Relaxed structures: N

Hydrostatic pressure was applied to N. The atoms and the lattice relaxed at each pressure.

N (Cmcm), relaxed in HSE06+D3 (VASP):
{"group": "Cmcm", "cell": {"a": 4.66, "b": 6.186, "c": 5.905}, "sites": [["N", "8g", 0.1183, 0.1738, 0.75]]}

N (Cmcm), relaxed in rev-vdW-DF2 (VASP):
{"group": "Cmcm", "cell": {"a": 4.74, "b": 5.976, "c": 5.807}, "sites": [["N", "8g", 0.1172, 0.1922, 0.75]]}

N (Cmcm), relaxed in r2SCAN+D3(BJ) (VASP):
{"group": "Cmcm", "cell": {"a": 4.641, "b": 5.94, "c": 5.636}, "sites": [["N", "8g", 0.1192, 0.1741, 0.75]]}

N (Cmcm), at 1.5 GPa, relaxed in HSE06+D3 (VASP):
{"group": "Cmcm", "cell": {"a": 4.417, "b": 5.727, "c": 5.48}, "sites": [["N", "8g", 0.1247, 0.1781, 0.75]]}

N (Cmcm), at 1.5 GPa, relaxed in rev-vdW-DF2 (VASP):
{"group": "Cmcm", "cell": {"a": 4.413, "b": 5.615, "c": 5.393}, "sites": [["N", "8g", 0.1258, 0.1803, 0.75]]}

N (Cmcm), at 1.5 GPa, relaxed in r2SCAN+D3(BJ) (VASP):
{"group": "Cmcm", "cell": {"a": 4.371, "b": 5.588, "c": 5.324}, "sites": [["N", "8g", 0.1266, 0.1738, 0.75]]}

N (Cmcm), at 3 GPa, relaxed in HSE06+D3 (VASP):
{"group": "Cmcm", "cell": {"a": 4.296, "b": 5.519, "c": 5.289}, "sites": [["N", "8g", 0.1281, 0.1791, 0.75]]}

N (Cmcm), at 3 GPa, relaxed in rev-vdW-DF2 (VASP):
{"group": "Cmcm", "cell": {"a": 4.286, "b": 5.412, "c": 5.199}, "sites": [["N", "8g", 0.1295, 0.1805, 0.75]]}

N (Cmcm), at 3 GPa, relaxed in r2SCAN+D3(BJ) (VASP):
{"group": "Cmcm", "cell": {"a": 4.251, "b": 5.411, "c": 5.151}, "sites": [["N", "8g", 0.1301, 0.1732, 0.75]]}

N (Cmcm), at 4.5 GPa, relaxed in HSE06+D3 (VASP):
{"group": "Cmcm", "cell": {"a": 4.213, "b": 5.373, "c": 5.159}, "sites": [["N", "8g", 0.1306, 0.1803, 0.75]]}

N (Cmcm), at 4.5 GPa, relaxed in rev-vdW-DF2 (VASP):
{"group": "Cmcm", "cell": {"a": 4.201, "b": 5.278, "c": 5.072}, "sites": [["N", "8g", 0.1321, 0.1806, 0.75]]}

N (Cmcm), at 4.5 GPa, relaxed in r2SCAN+D3(BJ) (VASP):
{"group": "Cmcm", "cell": {"a": 4.176, "b": 5.284, "c": 5.034}, "sites": [["N", "8g", 0.1324, 0.1743, 0.75]]}
